Relaxed structures: VMo

Films of VMo were cut with (010) or (100) faces. Each has the bulk's composition, and bare surfaces. Indices refer to the conventional cell of the ordered crystal (Pmmn). On the cubic axes of the simpler crystal in which V and Mo aren't told apart, (010) is of the type {110} and (100) is of the type {100}. The in-plane lattice was held at the bulk's, and all atoms relaxed.

The (010) surface of VMo (Pmmn), 13.0 Å film, relaxed in r2SCAN:
24
Lattice="8.5697 0 0 0 3.0765 0 0 0 23.8165" pbc="T T F"
Mo 6.505 0 6.492
Mo 4.301 1.538 6.478
V 2.097 0 6.575
V 8.537 1.538 6.565
Mo 4.307 0 8.601
V 8.544 0 8.639
Mo 2.094 1.538 8.633
V 6.479 1.538 8.632
V 2.094 0 10.81
Mo 6.484 0 10.833
Mo 4.296 1.538 10.819
V 8.556 1.538 10.825
V 0.013 0 12.992
Mo 4.274 0 12.997
Mo 2.086 1.538 12.984
V 6.475 1.538 13.006
V 2.091 0 15.185
Mo 6.476 0 15.183
V 0.025 1.538 15.178
Mo 4.263 1.538 15.215
V 6.473 1.538 17.242
V 0.032 0 17.252
Mo 4.269 0 17.338
Mo 2.064 1.538 17.324

The (010) surface of VMo (Pmmn), 13.0 Å film, relaxed in PBEsol:
24
Lattice="8.5355 0 0 0 3.0531 0 0 0 23.8165" pbc="T T F"
Mo 6.475 0 6.539
Mo 4.281 1.527 6.518
V 2.09 0 6.613
V 8.512 1.527 6.61
Mo 4.289 0 8.629
V 8.512 0 8.665
Mo 2.086 1.527 8.661
V 6.452 1.527 8.656
V 2.085 0 10.82
Mo 6.458 0 10.841
Mo 4.277 1.527 10.828
V 8.526 1.527 10.834
V 0.01 0 12.982
Mo 4.259 0 12.989
Mo 2.077 1.527 12.976
V 6.45 1.527 12.996
V 2.083 0 15.161
Mo 6.449 0 15.155
V 0.024 1.527 15.151
Mo 4.246 1.527 15.188
V 0.024 0 17.206
V 6.445 1.527 17.204
Mo 4.255 0 17.299
Mo 2.061 1.527 17.277

The (100) surface of VMo (Pmmn), 9.2 Å film, relaxed in r2SCAN:
24
Lattice="4.3669 0 0 0 8.5697 0 0 0 20.6327" pbc="T T F"
Mo 0 4.878 6.5
Mo 2.183 6.534 6.463
V 0 8.266 6.639
V 2.183 1.968 6.654
Mo 0 2.092 7.934
Mo 2.183 4.33 7.928
V 2.183 8.54 8.045
V 0 6.492 8.189
V 2.183 2.098 9.47
Mo 0 4.27 9.536
V 0 0.027 9.563
Mo 2.183 6.472 9.603
Mo 0 2.098 11.03
Mo 2.183 4.3 11.097
V 2.183 8.542 11.07
V 0 6.472 11.163
V 2.183 2.078 12.444
V 0 0.03 12.588
Mo 0 4.24 12.705
Mo 2.183 6.478 12.698
V 2.183 0.304 13.994
V 0 6.601 13.978
Mo 2.183 3.691 14.133
Mo 0 2.035 14.17

The (100) surface of VMo (Pmmn), 9.2 Å film, relaxed in PBEsol:
24
Lattice="4.3267 0 0 0 8.5355 0 0 0 20.6327" pbc="T T F"
Mo 0 4.846 6.527
Mo 2.163 6.503 6.498
V 2.163 1.985 6.674
V 0 8.249 6.671
Mo 0 2.093 7.944
Mo 2.163 4.305 7.946
V 2.163 8.514 8.06
V 0 6.47 8.207
V 2.163 2.089 9.473
Mo 0 4.259 9.54
V 0 0.019 9.565
Mo 2.163 6.447 9.61
Mo 0 2.088 11.022
Mo 2.163 4.276 11.092
V 2.163 8.516 11.068
V 0 6.446 11.159
V 2.163 2.065 12.426
V 0 0.021 12.572
Mo 0 4.231 12.686
Mo 2.163 6.443 12.689
V 2.163 0.287 13.961
V 0 6.551 13.959
Mo 0 2.032 14.135
Mo 2.163 3.689 14.105
